Relaxed structures: YIr4B4

In YIr4B4, one B atom in 16 was replaced by C, O or S. All runs used one cell of 36 atoms, in which the atoms and the lattice relaxed.

YIr4B4 (P42/n), relaxed in r2SCAN:
{"group": "P4_2/n", "origin": 2, "cell": {"a": 7.604, "c": 3.962}, "sites": [["B", "8g", 0.0275, 0.9072, 0.3602], ["Ir", "8g", 0.0894, 0.6408, 0.3621], ["Y", "2a", 0.25, 0.25, 0.25]]}

YIr4B4 (P42/n), relaxed in PBEsol:
{"group": "P4_2/n", "origin": 2, "cell": {"a": 7.554, "c": 3.959}, "sites": [["B", "8g", 0.0282, 0.9074, 0.3611], ["Ir", "8g", 0.0915, 0.6397, 0.3626], ["Y", "2a", 0.25, 0.25, 0.25]]}

C substituting for B in YIr4B4 (P42/n), 1 in 16, relaxed in r2SCAN:
36
Lattice="-0.0103 -0.0068 7.8731 7.656 -0.0105 3.9267 -0.0121 7.5852 3.93" pbc="T T T"
B 2.113 1.185 2.39
B 1.668 2.596 3.499
Ir 1.177 4.629 3.483
Ir 2.985 1.224 4.369
B 5.002 1.685 4.369
B 6.446 2.082 5.456
Ir 0.815 2.553 5.461
B 1.193 5.492 5.468
Y 3.836 3.767 5.99
Ir 5.054 0.813 6.348
B 2.128 1.186 6.332
B 5.532 6.387 6.326
Ir 2.604 6.751 6.331
B 1.701 2.576 7.435
Ir 6.433 2.958 7.422
Ir 1.267 4.596 7.421
B 6.003 4.988 7.422
Y -0.005 0.024 7.828
Y -0.005 7.574 7.821
Ir 3.005 1.224 8.313
B 5.019 1.72 8.307
B 2.635 5.88 8.3
Ir 4.665 6.333 8.305
B 6.461 2.061 9.411
Ir 0.804 2.544 9.38
Ir 6.83 5.027 9.428
B 1.197 5.471 9.386
Y 3.787 3.794 9.901
Ir 5.045 0.808 10.271
B 5.529 6.396 10.267
Ir 2.584 6.748 10.275
C 5.891 4.984 11.337
Ir 6.321 3.005 11.368
B 2.591 5.866 12.235
Ir 4.623 6.28 12.238
Ir 6.809 5.025 13.254

C substituting for B in YIr4B4 (P42/n), 1 in 16, relaxed in PBEsol:
36
Lattice="-0.0091 -0.0072 7.8677 7.5974 -0.0064 3.9251 -0.0072 7.5428 3.9269" pbc="T T T"
B 2.099 1.18 2.393
B 1.655 2.582 3.493
Ir 1.156 4.612 3.48
Ir 2.954 1.2 4.367
B 4.971 1.667 4.369
B 6.396 2.081 5.45
Ir 0.821 2.558 5.457
B 1.189 5.454 5.462
Y 3.811 3.749 5.973
Ir 5.003 0.819 6.346
B 2.117 1.181 6.331
B 5.494 6.355 6.325
Ir 2.6 6.707 6.329
B 1.69 2.562 7.427
Ir 6.397 2.938 7.417
Ir 1.247 4.577 7.415
B 5.97 4.968 7.414
Y -0.004 0.025 7.834
Y 0 7.53 7.826
Ir 2.973 1.197 8.309
B 4.982 1.708 8.304
B 2.619 5.854 8.297
Ir 4.644 6.32 8.301
B 6.413 2.057 9.401
Ir 0.811 2.551 9.374
Ir 6.769 4.981 9.424
B 1.194 5.433 9.377
Y 3.763 3.773 9.879
Ir 4.994 0.815 10.265
B 5.488 6.36 10.268
Ir 2.582 6.703 10.268
C 5.843 4.955 11.327
Ir 6.291 2.984 11.358
B 2.572 5.844 12.229
Ir 4.602 6.268 12.231
Ir 6.752 4.982 13.243

O substituting for B in YIr4B4 (P42/n), 1 in 16, relaxed in r2SCAN:
36
Lattice="-0.0019 -0.0009 7.9486 7.735 -0.0788 3.9723 -0.0779 7.4445 3.9731" pbc="T T T"
B 2.272 1.223 2.415
B 1.732 2.559 3.526
Ir 1.176 4.587 3.494
Y 0.017 0 3.724
Ir 3.083 1.188 4.398
B 5.177 1.568 4.37
Ir 0.877 2.534 5.446
B 6.577 1.963 5.478
B 1.146 5.444 5.492
B 5.54 6.202 6.302
Ir 5.105 0.755 6.352
B 2.219 1.203 6.353
Y 3.864 3.679 6.409
Ir 2.629 6.617 6.395
B 6.137 4.905 7.449
B 1.595 2.505 7.487
Ir 6.576 2.818 7.451
Ir 1.114 4.561 7.454
Y 0.009 0.021 7.682
B 5.095 1.608 8.337
Ir 4.669 6.167 8.329
Ir 3.027 1.195 8.362
B 2.64 5.688 8.361
B 6.522 2.06 9.437
Ir 6.854 4.869 9.415
B 1.153 5.434 9.439
Ir 0.887 2.535 9.5
Ir 5.1 0.792 10.329
Ir 2.633 6.618 10.31
Y 4.005 3.745 10.375
B 5.565 6.128 10.37
Ir 6.746 2.721 11.447
B 2.492 5.986 12.331
Ir 4.673 6.247 12.294
O 4.33 4.213 12.394
Ir 6.903 4.864 13.413

O substituting for B in YIr4B4 (P42/n), 1 in 16, relaxed in PBEsol:
36
Lattice="-0.006 0.0024 7.9547 7.671 -0.0724 3.9713 -0.0753 7.3876 3.9792" pbc="T T T"
B 2.258 1.218 2.417
B 1.698 2.539 3.524
Ir 1.14 4.571 3.495
Ir 3.048 1.172 4.403
B 5.128 1.569 4.372
B 6.518 1.972 5.471
Ir 0.877 2.543 5.452
B 1.142 5.399 5.495
B 5.487 6.15 6.314
Ir 5.061 0.753 6.355
B 2.208 1.203 6.36
Y 3.846 3.659 6.42
Ir 2.626 6.562 6.405
B 6.113 4.874 7.45
B 1.577 2.484 7.487
Ir 6.542 2.787 7.452
Ir 1.099 4.537 7.46
Y 0.007 0.032 7.702
Y -0.054 7.385 7.729
B 5.064 1.576 8.341
Ir 4.651 6.141 8.342
Ir 2.993 1.17 8.369
B 2.623 5.657 8.37
B 6.461 2.072 9.447
Ir 6.792 4.806 9.43
B 1.145 5.384 9.441
Ir 0.886 2.545 9.498
Ir 5.044 0.8 10.339
Ir 2.622 6.564 10.316
Y 3.95 3.724 10.36
B 5.52 6.072 10.391
Ir 6.677 2.731 11.452
B 2.473 5.951 12.342
Ir 4.637 6.201 12.306
O 4.254 4.176 12.39
Ir 6.827 4.812 13.406

S substituting for B in YIr4B4 (P42/n), 1 in 16, relaxed in r2SCAN:
36
Lattice="-0.0286 0.0039 8.0408 7.608 -0.0208 3.9931 -0.0371 7.5536 4.0241" pbc="T T T"
B 2.244 1.251 2.444
Ir 1.246 4.647 3.53
B 1.765 2.63 3.563
Y 0.07 0.04 3.858
B 5.148 1.488 4.404
Ir 3.01 1.226 4.46
Ir 0.846 2.617 5.51
B 6.536 1.965 5.576
B 1.198 5.482 5.552
Ir 5.049 0.815 6.395
B 2.107 1.229 6.42
B 5.377 6.378 6.44
Y 3.68 3.691 6.495
Ir 2.611 6.731 6.462
Ir 6.403 2.939 7.549
B 1.415 2.532 7.58
Ir 1.107 4.663 7.574
B 5.951 5.005 7.573
Ir 2.917 1.23 8.44
B 4.975 1.675 8.402
B 2.554 5.892 8.465
Ir 4.594 6.351 8.453
B 6.38 2.152 9.525
Ir 6.776 5.036 9.491
Ir 0.846 2.612 9.64
B 1.129 5.525 9.576
Y 3.833 3.822 9.999
Ir 4.962 0.883 10.441
B 5.56 6.324 10.479
Ir 2.569 6.764 10.451
Ir 6.58 2.826 11.535
S 4.875 4.197 12.326
Ir 4.643 6.489 12.427
B 2.529 6.032 12.477
Ir 6.719 5.05 13.663
Y 7.542 7.477 15.891

S substituting for B in YIr4B4 (P42/n), 1 in 16, relaxed in PBEsol:
36
Lattice="-0.0313 0.0082 8.0398 7.5477 -0.0172 3.9898 -0.0369 7.4959 4.0277" pbc="T T T"
B 2.234 1.246 2.443
Ir 1.211 4.628 3.528
B 1.741 2.613 3.555
Y 0.068 0.042 3.868
B 5.108 1.478 4.405
Ir 2.983 1.213 4.46
Ir 0.852 2.63 5.507
B 6.476 1.967 5.561
B 1.19 5.429 5.553
Ir 4.998 0.815 6.399
B 2.099 1.232 6.419
B 5.325 6.319 6.443
Y 3.668 3.675 6.522
Ir 2.605 6.674 6.466
Ir 6.374 2.907 7.538
B 1.403 2.514 7.573
Ir 1.091 4.638 7.577
B 5.931 4.976 7.569
Ir 2.884 1.21 8.438
B 4.945 1.65 8.402
B 2.535 5.863 8.468
Ir 4.576 6.321 8.459
B 6.333 2.153 9.522
Ir 6.711 4.966 9.504
Ir 0.846 2.618 9.631
B 1.118 5.477 9.57
Y 3.794 3.794 9.98
Ir 4.915 0.888 10.437
B 5.503 6.258 10.497
Ir 2.56 6.71 10.451
Ir 6.519 2.824 11.532
Y -0.068 7.456 11.91
S 4.789 4.156 12.321
Ir 4.606 6.448 12.431
B 2.499 6.005 12.478
Ir 6.646 4.991 13.642
